Computed properties of Li4ClI3 (P3m1)

Li4ClI3 was derived from Ag4ClI3 (P3m1; itself made from AgI by substitution) by replacing Ag by Li.

How was it computed?
PBE+D3(BJ): plane-wave DFT (Quantum ESPRESSO), gave the structure
HSE06@PBE: hybrid DFT (GPAW), at the PBE+D3(BJ) geometry
MACE-MPA-0+D3(BJ): machine-learned potential, relaxed for itself

Computing times, on virtual CPUs of a shared server
Method | k-points | One run
PBE+D3(BJ) (Quantum ESPRESSO) | 8×8×2 | 1.8 min on 2 CPUs
r2SCAN+rVV10 (VASP) | 8×8×2 | not given
HSE06@PBE (GPAW) | 5×5×1 | not given
MACE-MPA-0+D3(BJ) | n/a | under 1 s on 1 CPU
One run is the wall time to compute the 8-atom cell from scratch, at fixed geometry with those k-points, plus any analysis of its bands, orbitals and charges, which differs between methods.

Spin-orbit coupling is left out of the properties listed below, though the crystal holds I. The formation energy's elemental references include the I2 molecule.

What does the calculation predict?
Method | Band gap (eV) | Formation energy (eV/atom) | Volume per atom (Å³) | Bulk modulus (GPa)
PBE+D3(BJ) | 4.38 | −1.541 | 27.66 | n/a
HSE06@PBE | 5.29 | n/a | n/a | n/a
MACE-MPA-0+D3(BJ) | n/a | −1.552 | 28.11 | 16

In PBE+D3(BJ) the gap is direct; the valence edge is mainly I p; the conduction edge is mainly Li s and I s.

What is known of its stability?
At 0 K, local-orbital LDA in the program SIESTA finds no imaginary vibration at the zone centre.

Where are the atoms?
Trigonal, P3m1 (No. 156), with a = 4.401 Å, c = 13.194 Å
Cl 1a (0, 0, 0.0059)
Li 1a (0, 0, 0.7103), 1c (2/3, 1/3, 0.5613), 1b (1/3, 2/3, 0.0232), 1a (0, 0, 0.1823)
I 1c (2/3, 1/3, 0.7734), 1b (1/3, 2/3, 0.2423), 1a (0, 0, 0.5014)